Relaxed structures: Mg3N2

In Mg3N2, one Mg atom in 24 was replaced by Mn or Ni. All runs used one cell of 40 atoms, in which the atoms and the lattice relaxed.

Mn substituting for Mg in Mg3N2 (Ia-3), 1 in 24, spin-polarized, relaxed in HSE06:
40
Lattice="-4.9657 4.9616 4.9589 4.9639 -4.9634 4.959 4.9618 4.9595 -4.9607" pbc="T T T"
N 4.657 4.959 -2.48
Mg 6.064 1.507 -1.166
Mg 3.864 3.45 -1.164
Mg 1.51 1.168 -1.1
Mg 3.446 6.126 -1.108
N 7.444 0.301 -0.002
N 2.494 4.658 0.012
N 4.963 2.476 0.308
N -0.003 7.441 0.304
Mg 3.449 1.168 1.097
Mg 1.509 6.13 1.101
Mg -1.105 1.508 1.17
Mg 1.103 3.454 1.157
Mg 1.168 -1.101 1.511
Mg 6.136 1.091 1.517
Mg 3.797 3.853 1.516
Mg -1.166 6.055 1.505
N 2.481 -2.481 2.483
N 4.631 0.011 2.473
N -2.481 2.484 2.479
N 2.476 2.479 2.476
N 0.305 4.958 2.476
N -2.466 7.422 2.48
Mn 6.134 -1.085 3.408
Mg 1.165 1.101 3.449
Mg -1.17 3.86 3.449
Mg 3.789 6.058 3.445
Mg 3.852 1.514 3.792
Mg 6.065 3.448 3.791
Mg 3.451 -1.169 3.861
Mg 1.508 3.791 3.853
N 4.958 -2.49 4.656
N -0.001 2.48 4.655
N 2.479 0.304 4.959
N -2.485 4.655 4.959
Mg 1.51 -1.171 6.061
Mg 1.099 1.509 6.129
Mg -1.107 3.446 6.127
Mg 3.447 3.791 6.064
N 0.305 -0.001 7.441

Mn substituting for Mg in Mg3N2 (Ia-3), 1 in 24, spin-polarized, relaxed in PBEsol:
40
Lattice="-4.97 4.97 4.9689 4.9608 -4.9695 4.9593 4.9724 4.9719 -4.9685" pbc="T T T"
N 2.486 2.483 -2.472
N 4.66 4.973 -2.484
Mg 6.067 1.52 -1.168
Mg 3.864 3.458 -1.166
Mg 1.52 1.171 -1.094
Mg 3.437 6.136 -1.118
N 7.457 0.318 -0.015
N 2.473 4.653 -0.014
N 4.965 2.481 0.315
N -0.004 7.464 0.318
Mg 3.456 1.168 1.098
Mg 1.1 3.465 1.146
Mg 1.512 6.146 1.093
Mg -1.093 1.521 1.167
Mg 1.168 -1.097 1.52
Mg 6.159 1.077 1.536
Mg 3.798 3.864 1.519
Mg -1.17 6.071 1.521
N 2.479 -2.482 2.483
N 4.651 -0.002 2.495
N -2.479 2.494 2.481
N 2.479 2.483 2.473
N 0.314 4.971 2.477
Mn 6.126 -1.11 3.388
Mg 1.163 1.103 3.449
Mg 3.792 6.072 3.432
Mg -1.168 3.871 3.451
Mg 3.862 1.525 3.801
Mg 6.063 3.457 3.792
Mg 3.453 -1.166 3.871
Mg 1.518 3.801 3.856
N 4.969 -2.483 4.633
N -0.004 2.486 4.65
N 2.479 0.316 4.967
N -2.484 4.659 4.971
Mg 1.51 -1.173 6.061
Mg 1.084 1.523 6.138
Mg -1.098 3.443 6.142
Mg 3.434 3.813 6.072
N 0.306 0.001 7.446

Mn substituting for Mg in Mg3N2 (Ia-3), 1 in 24, spin-polarized, relaxed in r2SCAN:
40
Lattice="-4.9701 4.9666 4.9645 4.9661 -4.9675 4.9614 4.9676 4.9651 -4.9654" pbc="T T T"
N 4.661 4.965 -2.483
Mg 6.069 1.509 -1.166
Mg 3.864 3.455 -1.165
Mg 1.512 1.171 -1.099
Mg 3.445 6.131 -1.113
N 7.453 0.304 -0.007
N 2.492 4.66 0.007
N 4.966 2.478 0.31
N -0.004 7.451 0.307
Mg 3.454 1.169 1.098
Mg 1.508 6.138 1.101
Mg -1.103 1.511 1.17
Mg 1.104 3.461 1.153
Mg 1.169 -1.101 1.513
Mg 6.148 1.085 1.525
Mg 3.8 3.856 1.518
Mg -1.168 6.062 1.508
N 2.482 -2.482 2.484
N 4.636 0.008 2.48
N -2.481 2.489 2.481
N 2.478 2.481 2.476
N 0.307 4.964 2.477
N -2.471 7.433 2.486
Mn 6.135 -1.09 3.402
Mg 3.791 6.066 3.443
Mg 1.165 1.103 3.453
Mg -1.17 3.864 3.453
Mg 3.855 1.517 3.797
Mg 6.069 3.454 3.793
Mg 3.456 -1.169 3.866
Mg 1.51 3.796 3.854
N 4.965 -2.489 4.652
N -0.003 2.483 4.657
N 2.48 0.306 4.964
N -2.487 4.66 4.965
Mg 1.509 -1.173 6.065
Mg 1.096 1.512 6.135
Mg -1.106 3.448 6.135
Mg 3.446 3.8 6.072
N 0.305 0 7.447

Mn substituting for Mg in Mg3N2 (Ia-3), 1 in 24, spin-polarized, relaxed in r2SCAN+rVV10:
40
Lattice="-4.9617 4.9583 4.956 4.9576 -4.9593 4.9528 4.9592 4.9567 -4.957" pbc="T T T"
N 4.653 4.957 -2.478
Mg 6.057 1.507 -1.165
Mg 3.859 3.449 -1.163
Mg 1.51 1.17 -1.096
Mg 3.438 6.121 -1.111
N 7.441 0.304 -0.007
N 2.486 4.651 0.006
N 4.958 2.473 0.309
N -0.004 7.439 0.307
Mg 3.448 1.168 1.095
Mg 1.506 6.128 1.097
Mg -1.099 1.51 1.168
Mg 1.101 3.455 1.151
Mg 1.168 -1.098 1.511
Mg 6.139 1.081 1.523
Mg 3.792 3.851 1.515
Mg -1.167 6.051 1.506
N 2.478 -2.478 2.48
N 4.628 0.008 2.476
N -2.477 2.485 2.476
N 2.474 2.477 2.472
N 0.307 4.955 2.473
N -2.467 7.42 2.483
Mn 6.125 -1.087 3.394
Mg 1.164 1.099 3.446
Mg -1.169 3.859 3.447
Mg 3.784 6.054 3.437
Mg 3.85 1.515 3.79
Mg 6.057 3.448 3.786
Mg 1.508 3.788 3.849
Mg 3.449 -1.167 3.861
N 4.957 -2.484 4.643
N -0.003 2.479 4.649
N 2.476 0.306 4.956
N -2.482 4.652 4.956
Mg 1.507 -1.171 6.053
Mg 1.092 1.511 6.126
Mg -1.103 3.441 6.125
Mg 3.439 3.793 6.06
N 0.304 0 7.434

Ni substituting for Mg in Mg3N2 (Ia-3), 1 in 24, spin-polarized, relaxed in HSE06:
40
Lattice="-4.9537 4.9491 4.9521 4.9465 -4.9473 4.943 4.9583 4.9519 -4.9502" pbc="T T T"
N 2.48 2.479 -2.463
N 4.65 4.954 -2.474
Mg 6.051 1.513 -1.168
Mg 3.823 3.445 -1.162
Mg 1.508 1.194 -1.097
Mg 3.441 6.112 -1.108
N 7.433 0.31 -0.009
N 2.48 4.636 -0.006
N 4.95 2.468 0.307
N 0 7.433 0.309
Mg 3.448 1.164 1.095
Mg 1.108 3.454 1.127
Mg 1.503 6.118 1.09
Mg -1.092 1.513 1.167
Mg 1.164 -1.096 1.511
Mg 6.136 1.085 1.517
Mg 3.791 3.843 1.508
Mg -1.165 6.052 1.518
N 4.655 -0.015 2.488
N -2.475 2.479 2.476
N 2.478 2.469 2.467
N 0.309 4.948 2.467
Ni 6.088 -1.088 3.415
Mg 1.163 1.098 3.444
Mg -1.165 3.852 3.442
Mg 3.783 6.047 3.432
Mg 3.85 1.511 3.791
Mg 6.051 3.46 3.78
Mg 1.51 3.785 3.837
Mg 3.464 -1.168 3.857
N 4.947 -2.477 4.631
N -0.002 2.476 4.643
N 2.479 0.307 4.951
N -2.475 4.651 4.953
Mg 1.501 -1.166 6.041
Mg 1.095 1.518 6.119
Mg -1.103 3.43 6.118
Mg 3.436 3.795 6.054
N 0.299 0.006 7.417
N -2.479 2.475 7.423

Ni substituting for Mg in Mg3N2 (Ia-3), 1 in 24, spin-polarized, relaxed in PBEsol:
40
Lattice="-4.9649 4.9573 4.9641 4.949 -4.9521 4.943 4.9752 4.9623 -4.9589" pbc="T T T"
N 2.485 2.491 -2.462
N 4.659 4.967 -2.477
Mg 6.059 1.525 -1.171
Mg 3.82 3.45 -1.161
Mg 1.52 1.206 -1.095
Mg 3.441 6.121 -1.113
N 7.453 0.325 -0.019
N 2.485 4.638 -0.013
N 4.959 2.468 0.318
N 0 7.454 0.321
Mg 3.453 1.165 1.092
Mg 1.11 3.467 1.104
Mg 1.509 6.132 1.083
Mg -1.085 1.525 1.173
Mg 1.164 -1.09 1.52
Mg 6.166 1.072 1.535
Mg 3.802 3.85 1.517
Mg -1.166 6.062 1.534
N 2.474 -2.475 2.472
N 4.671 -0.028 2.504
N -2.478 2.487 2.481
N 2.485 2.471 2.466
N 0.32 4.958 2.467
Ni 6.058 -1.087 3.362
Mg 1.162 1.099 3.445
Mg -1.164 3.864 3.444
Mg 3.79 6.057 3.422
Mg 3.859 1.524 3.802
Mg 6.059 3.471 3.782
Mg 1.521 3.794 3.837
Mg 3.468 -1.169 3.87
N 4.952 -2.481 4.617
N -0.003 2.483 4.64
N 2.483 0.318 4.959
N -2.479 4.655 4.965
Mg 1.502 -1.166 6.042
Mg 1.085 1.538 6.132
Mg -1.102 3.421 6.131
Mg 3.429 3.813 6.064
N 0.301 0.01 7.424

Ni substituting for Mg in Mg3N2 (Ia-3), 1 in 24, spin-polarized, relaxed in r2SCAN:
40
Lattice="-4.9586 4.9547 4.959 4.9484 -4.952 4.9461 4.9644 4.9578 -4.9563" pbc="T T T"
N 2.484 2.479 -2.467
N 4.653 4.959 -2.476
Mg 6.055 1.516 -1.17
Mg 3.817 3.449 -1.162
Mg 1.512 1.201 -1.098
Mg 3.442 6.118 -1.112
N 7.441 0.313 -0.012
N 2.482 4.642 -0.006
N 4.953 2.469 0.309
N -0.001 7.443 0.311
Mg 3.451 1.166 1.095
Mg 1.11 3.462 1.119
Mg 1.504 6.127 1.09
Mg -1.091 1.514 1.171
Mg 1.164 -1.095 1.513
Mg 6.147 1.082 1.522
Mg 3.796 3.845 1.511
Mg -1.166 6.058 1.521
N 2.476 -2.476 2.473
N 4.66 -0.017 2.493
N -2.477 2.483 2.479
N 2.481 2.471 2.468
N 0.311 4.954 2.468
Ni 6.079 -1.083 3.4
Mg 1.163 1.099 3.448
Mg -1.165 3.857 3.446
Mg 3.785 6.053 3.433
Mg 3.852 1.515 3.797
Mg 6.055 3.467 3.783
Mg 1.512 3.79 3.837
Mg 3.471 -1.17 3.863
N 4.951 -2.484 4.634
N -0.003 2.48 4.646
N 2.481 0.308 4.955
N -2.477 4.656 4.96
Mg 1.5 -1.167 6.045
Mg 1.092 1.522 6.127
Mg -1.103 3.431 6.126
Mg 3.434 3.801 6.062
N 0.298 0.007 7.423

Ni substituting for Mg in Mg3N2 (Ia-3), 1 in 24, spin-polarized, relaxed in r2SCAN+rVV10:
40
Lattice="-4.9504 4.9462 4.9505 4.9399 -4.9437 4.9376 4.9561 4.9494 -4.948" pbc="T T T"
N 2.479 2.476 -2.462
N 4.645 4.951 -2.472
Mg 6.043 1.514 -1.169
Mg 3.813 3.443 -1.161
Mg 1.51 1.199 -1.095
Mg 3.435 6.109 -1.109
N 7.428 0.313 -0.012
N 2.478 4.633 -0.006
N 4.945 2.465 0.309
N -0.001 7.431 0.311
Mg 3.445 1.164 1.092
Mg 1.107 3.456 1.118
Mg 1.501 6.117 1.087
Mg -1.087 1.512 1.17
Mg 1.163 -1.092 1.511
Mg 6.138 1.078 1.52
Mg 3.788 3.84 1.508
Mg -1.165 6.046 1.519
N 2.472 -2.472 2.469
N 4.652 -0.017 2.488
N -2.473 2.479 2.475
N 2.476 2.466 2.464
N 0.311 4.945 2.464
Ni 6.069 -1.08 3.394
Mg 1.162 1.096 3.441
Mg -1.164 3.852 3.44
Mg 3.778 6.041 3.426
Mg 3.847 1.512 3.789
Mg 6.043 3.461 3.775
Mg 1.51 3.782 3.832
Mg 3.464 -1.168 3.858
N 4.942 -2.479 4.625
N -0.003 2.475 4.638
N 2.477 0.308 4.947
N -2.473 4.648 4.951
Mg 1.498 -1.166 6.033
Mg 1.088 1.52 6.117
Mg -1.1 3.424 6.116
Mg 3.428 3.794 6.05
N 0.298 0.007 7.411
